Relaxed structures: Pb4Sn2SeTe5

In Pb4Sn2SeTe5, every Sn atom was replaced by Cu, Zn, Ge or Cd. Each began in the structure of Pb4Sn2SeTe5, and the atoms and the lattice relaxed within its symmetry.

Pb4Zn2SeTe5 (P3m1), unstable to distortion according to a learned potential, relaxed in r2SCAN (VASP) (doubtful: this method may have relaxed the cell to another structure than the given one):
{"group": "P3m1", "cell": {"a": 4.376, "c": 23.338}, "sites": [["Pb", "1a", 0, 0, 0.2238], ["Pb", "1b", "1/3", "2/3", 0.4042], ["Pb", "1b", "1/3", "2/3", 0.9142], ["Pb", "1c", "2/3", "1/3", 0.5854], ["Se", "1b", "1/3", "2/3", 0.1622], ["Te", "1a", 0, 0, 0.028], ["Te", "1a", 0, 0, 0.5121], ["Te", "1b", "1/3", "2/3", 0.6991], ["Te", "1c", "2/3", "1/3", 0.3309], ["Te", "1c", "2/3", "1/3", 0.8404], ["Zn", "1a", 0, 0, 0.7359], ["Zn", "1c", "2/3", "1/3", 0.0637]]}

Pb4Ge2SeTe5 (P3m1), relaxed in r2SCAN (VASP):
{"group": "P3m1", "cell": {"a": 4.421, "c": 22.469}, "sites": [["Ge", "1a", 0, 0, 0.7513], ["Ge", "1c", "2/3", "1/3", 0.0813], ["Pb", "1a", 0, 0, 0.2266], ["Pb", "1b", "1/3", "2/3", 0.4063], ["Pb", "1b", "1/3", "2/3", 0.915], ["Pb", "1c", "2/3", "1/3", 0.5858], ["Se", "1b", "1/3", "2/3", 0.1595], ["Te", "1a", 0, 0, 0.0172], ["Te", "1a", 0, 0, 0.5069], ["Te", "1b", "1/3", "2/3", 0.6875], ["Te", "1c", "2/3", "1/3", 0.3274], ["Te", "1c", "2/3", "1/3", 0.8353]]}

Pb4Cd2SeTe5 (P3m1), relaxed in r2SCAN (VASP):
{"group": "P3m1", "cell": {"a": 4.472, "c": 21.888}, "sites": [["Cd", "1a", 0, 0, 0.7553], ["Cd", "1c", "2/3", "1/3", 0.0863], ["Pb", "1a", 0, 0, 0.233], ["Pb", "1b", "1/3", "2/3", 0.4113], ["Pb", "1b", "1/3", "2/3", 0.9216], ["Pb", "1c", "2/3", "1/3", 0.5893], ["Se", "1b", "1/3", "2/3", 0.1543], ["Te", "1a", 0, 0, 0.0121], ["Te", "1a", 0, 0, 0.5012], ["Te", "1b", "1/3", "2/3", 0.6804], ["Te", "1c", "2/3", "1/3", 0.3229], ["Te", "1c", "2/3", "1/3", 0.8322]]}

Pb4Ge2SeTe5 (P3m1), held on the lattice of Pb4Sn2SeTe5, relaxed in PBEsol (our DFT code):
{"group": "P3m1", "cell": {"a": 4.477, "c": 22.007}, "sites": [["Ge", "1a", 0, 0, 0.7525], ["Ge", "1c", "2/3", "1/3", 0.083], ["Pb", "1a", 0, 0, 0.2273], ["Pb", "1b", "1/3", "2/3", 0.4073], ["Pb", "1b", "1/3", "2/3", 0.9166], ["Pb", "1c", "2/3", "1/3", 0.587], ["Se", "1b", "1/3", "2/3", 0.1577], ["Te", "1a", 0, 0, 0.0166], ["Te", "1a", 0, 0, 0.5055], ["Te", "1b", "1/3", "2/3", 0.6865], ["Te", "1c", "2/3", "1/3", 0.326], ["Te", "1c", "2/3", "1/3", 0.834]]}

Pb4Ge2SeTe5 (P3m1), held on the lattice of Pb4Sn2SeTe5, relaxed in r2SCAN (VASP):
{"group": "P3m1", "cell": {"a": 4.534, "c": 22.458}, "sites": [["Ge", "1a", 0, 0, 0.7497], ["Ge", "1c", "2/3", "1/3", 0.08], ["Pb", "1a", 0, 0, 0.2256], ["Pb", "1b", "1/3", "2/3", 0.4052], ["Pb", "1b", "1/3", "2/3", 0.9137], ["Pb", "1c", "2/3", "1/3", 0.5843], ["Se", "1b", "1/3", "2/3", 0.1617], ["Te", "1a", 0, 0, 0.0182], ["Te", "1a", 0, 0, 0.5079], ["Te", "1b", "1/3", "2/3", 0.688], ["Te", "1c", "2/3", "1/3", 0.3289], ["Te", "1c", "2/3", "1/3", 0.8368]]}
